Relaxed structures: InTe

In InTe, a fraction x of the In atoms was replaced by Al. Every composition used one cell of 8 atoms with 4 of these sites, and the atoms and the lattice relaxed.

InTe (Fm-3m), relaxed in PBEsol+D3(BJ) (VASP):
{"group": "Fm-3m", "cell": {"a": 6.065}, "sites": [["In", "4a", 0, 0, 0], ["Te", "4b", 0, 0, 0.5]]}

InTe (Fm-3m), relaxed in OFR2 (VASP):
{"group": "Fm-3m", "cell": {"a": 6.159}, "sites": [["In", "4a", 0, 0, 0], ["Te", "4b", 0, 0, 0.5]]}

AlIn3Te4 (Pm-3m), relaxed in PBEsol+D3(BJ) (VASP):
{"group": "Pm-3m", "cell": {"a": 5.989}, "sites": [["Al", "1a", 0, 0, 0], ["In", "3c", 0, 0.5, 0.5], ["Te", "1b", 0.5, 0.5, 0.5], ["Te", "3d", 0, 0, 0.5]]}

AlIn3Te4 (Pm-3m), relaxed in HSE06 (our DFT code):
{"group": "Pm-3m", "cell": {"a": 6.13}, "sites": [["Al", "1a", 0, 0, 0], ["In", "3c", 0, 0.5, 0.5], ["Te", "1b", 0.5, 0.5, 0.5], ["Te", "3d", 0, 0, 0.5]]}

AlInTe2 (P4/mmm), relaxed in r2SCAN (our DFT code):
{"group": "P4/mmm", "cell": {"a": 4.279, "c": 6.053}, "sites": [["Al", "1a", 0, 0, 0], ["In", "1d", 0.5, 0.5, 0.5], ["Te", "1b", 0, 0, 0.5], ["Te", "1c", 0.5, 0.5, 0]]}

AlInTe2 (P4/mmm), relaxed in PBEsol (our DFT code):
{"group": "P4/mmm", "cell": {"a": 4.232, "c": 5.989}, "sites": [["Al", "1a", 0, 0, 0], ["In", "1d", 0.5, 0.5, 0.5], ["Te", "1b", 0, 0, 0.5], ["Te", "1c", 0.5, 0.5, 0]]}

AlInTe2 (P4/mmm), relaxed in PBEsol+D3(BJ) (VASP):
{"group": "P4/mmm", "cell": {"a": 4.176, "c": 5.907}, "sites": [["Al", "1a", 0, 0, 0], ["In", "1d", 0.5, 0.5, 0.5], ["Te", "1b", 0, 0, 0.5], ["Te", "1c", 0.5, 0.5, 0]]}

AlInTe2 (P4/mmm), relaxed in OFR2 (VASP):
{"group": "P4/mmm", "cell": {"a": 4.237, "c": 5.994}, "sites": [["Al", "1a", 0, 0, 0], ["In", "1d", 0.5, 0.5, 0.5], ["Te", "1b", 0, 0, 0.5], ["Te", "1c", 0.5, 0.5, 0]]}

AlInTe2 (P4/mmm), relaxed in LAK (VASP):
{"group": "P4/mmm", "cell": {"a": 4.358, "c": 6.162}, "sites": [["Al", "1a", 0, 0, 0], ["In", "1d", 0.5, 0.5, 0.5], ["Te", "1b", 0, 0, 0.5], ["Te", "1c", 0.5, 0.5, 0]]}

AlInTe2 (P4/mmm), relaxed in HSE06 (our DFT code):
{"group": "P4/mmm", "cell": {"a": 4.29, "c": 5.952}, "sites": [["Al", "1a", 0, 0, 0], ["In", "1d", 0.5, 0.5, 0.5], ["Te", "1b", 0, 0, 0.5], ["Te", "1c", 0.5, 0.5, 0]]}

Al3InTe4 (Pm-3m), relaxed in PBEsol (our DFT code):
{"group": "Pm-3m", "cell": {"a": 5.891}, "sites": [["Al", "3d", 0, 0, 0.5], ["In", "1b", 0.5, 0.5, 0.5], ["Te", "1a", 0, 0, 0], ["Te", "3c", 0, 0.5, 0.5]]}

Al3InTe4 (Pm-3m), relaxed in PBEsol+D3(BJ) (VASP):
{"group": "Pm-3m", "cell": {"a": 5.812}, "sites": [["Al", "3d", 0, 0, 0.5], ["In", "1b", 0.5, 0.5, 0.5], ["Te", "1a", 0, 0, 0], ["Te", "3c", 0, 0.5, 0.5]]}

Al3InTe4 (Pm-3m), relaxed in HSE06 (our DFT code):
{"group": "Pm-3m", "cell": {"a": 5.923}, "sites": [["Al", "3d", 0, 0, 0.5], ["In", "1b", 0.5, 0.5, 0.5], ["Te", "1a", 0, 0, 0], ["Te", "3c", 0, 0.5, 0.5]]}

AlTe (Fm-3m), relaxed in PBEsol+D3(BJ) (VASP):
{"group": "Fm-3m", "cell": {"a": 5.712}, "sites": [["Al", "4a", 0, 0, 0], ["Te", "4b", 0, 0, 0.5]]}

AlTe (Fm-3m), relaxed in OFR2 (VASP):
{"group": "Fm-3m", "cell": {"a": 5.794}, "sites": [["Al", "4a", 0, 0, 0], ["Te", "4b", 0, 0, 0.5]]}

AlTe (Fm-3m), relaxed in LAK (VASP):
{"group": "Fm-3m", "cell": {"a": 5.889}, "sites": [["Al", "4a", 0, 0, 0], ["Te", "4b", 0, 0, 0.5]]}
